Relaxed structures: Sc4Pt3Ge

In Sc4Pt3Ge, a fraction x of the Ge atoms was replaced by Sn. Every composition used one cell of 16 atoms with 2 of these sites, and the atoms and the lattice relaxed.

Sc4Pt3Ge (Pmm2), relaxed in r2SCAN (VASP):
{"group": "Pmm2", "cell": {"a": 3.461, "b": 4.285, "c": 10.167}, "sites": [["Ge", "1d", 0.5, 0.5, 0.0559], ["Pt", "1a", 0, 0, 0.7301], ["Pt", "1b", 0, 0.5, 0.5506], ["Pt", "1c", 0.5, 0, 0.2205], ["Sc", "1a", 0, 0, 0.9958], ["Sc", "1b", 0, 0.5, 0.2868], ["Sc", "1c", 0.5, 0, 0.4965], ["Sc", "1d", 0.5, 0.5, 0.7736]]}

Sc4Pt3Ge (Pmm2), relaxed in PBEsol (VASP):
{"group": "Pmm2", "cell": {"a": 3.386, "b": 4.285, "c": 10.093}, "sites": [["Ge", "1d", 0.5, 0.5, 0.0566], ["Pt", "1a", 0, 0, 0.7288], ["Pt", "1b", 0, 0.5, 0.551], ["Pt", "1c", 0.5, 0, 0.22], ["Sc", "1a", 0, 0, 0.9947], ["Sc", "1b", 0, 0.5, 0.2878], ["Sc", "1c", 0.5, 0, 0.4965], ["Sc", "1d", 0.5, 0.5, 0.7744]]}

Sc8Pt6SnGe (Fmm2), relaxed in PBEsol (VASP):
{"group": "Fmm2", "cell": {"a": 6.788, "b": 8.699, "c": 20.294}, "sites": [["Ge", "4a", 0, 0, 0.4703], ["Pt", "8b", 0.25, 0.25, 0.1367], ["Pt", "8c", 0, 0.2446, 0.3881], ["Pt", "8d", 0.2331, 0, 0.724], ["Sc", "4a", 0, 0, 0.1197], ["Sc", "4a", 0, 0, 0.6109], ["Sc", "8b", 0.25, 0.25, 0.005], ["Sc", "8c", 0, 0.2424, 0.2511], ["Sc", "8d", 0.2491, 0, 0.3534], ["Sn", "4a", 0, 0, 0.9726]]}

Sc8Pt6SnGe (Fmm2), relaxed in TM (VASP):
{"group": "Fmm2", "cell": {"a": 6.749, "b": 8.752, "c": 20.469}, "sites": [["Ge", "4a", 0, 0, 0.4671], ["Pt", "8b", 0.25, 0.25, 0.1378], ["Pt", "8c", 0, 0.2459, 0.3889], ["Pt", "8d", 0.2294, 0, 0.7236], ["Sc", "4a", 0, 0, 0.1195], ["Sc", "4a", 0, 0, 0.6089], ["Sc", "8b", 0.25, 0.25, 0.0059], ["Sc", "8c", 0, 0.2403, 0.2518], ["Sc", "8d", 0.2488, 0, 0.853], ["Sn", "4a", 0, 0, 0.9727]]}

Sc4Pt3Sn (Pmm2), relaxed in r2SCAN (VASP):
{"group": "Pmm2", "cell": {"a": 3.486, "b": 4.396, "c": 10.329}, "sites": [["Pt", "1a", 0, 0, 0.7253], ["Pt", "1b", 0, 0.5, 0.5529], ["Pt", "1c", 0.5, 0, 0.2303], ["Sc", "1a", 0, 0, 0.9831], ["Sc", "1b", 0, 0.5, 0.2982], ["Sc", "1c", 0.5, 0, 0.4992], ["Sc", "1d", 0.5, 0.5, 0.7629], ["Sn", "1d", 0.5, 0.5, 0.0581]]}

Sc4Pt3Sn (Pmm2), relaxed in PBEsol (VASP):
{"group": "Pmm2", "cell": {"a": 3.393, "b": 4.398, "c": 10.275}, "sites": [["Pt", "1a", 0, 0, 0.7241], ["Pt", "1b", 0, 0.5, 0.5532], ["Pt", "1c", 0.5, 0, 0.2292], ["Sc", "1a", 0, 0, 0.9815], ["Sc", "1b", 0, 0.5, 0.2994], ["Sc", "1c", 0.5, 0, 0.4989], ["Sc", "1d", 0.5, 0.5, 0.7646], ["Sn", "1d", 0.5, 0.5, 0.059]]}

Sc4Pt3Sn (Pmm2), relaxed in TM (VASP):
{"group": "Pmm2", "cell": {"a": 3.333, "b": 4.453, "c": 10.389}, "sites": [["Pt", "1a", 0, 0, 0.7225], ["Pt", "1b", 0, 0.5, 0.5542], ["Pt", "1c", 0.5, 0, 0.2266], ["Sc", "1a", 0, 0, 0.9793], ["Sc", "1b", 0, 0.5, 0.3011], ["Sc", "1c", 0.5, 0, 0.4981], ["Sc", "1d", 0.5, 0.5, 0.7672], ["Sn", "1d", 0.5, 0.5, 0.0609]]}
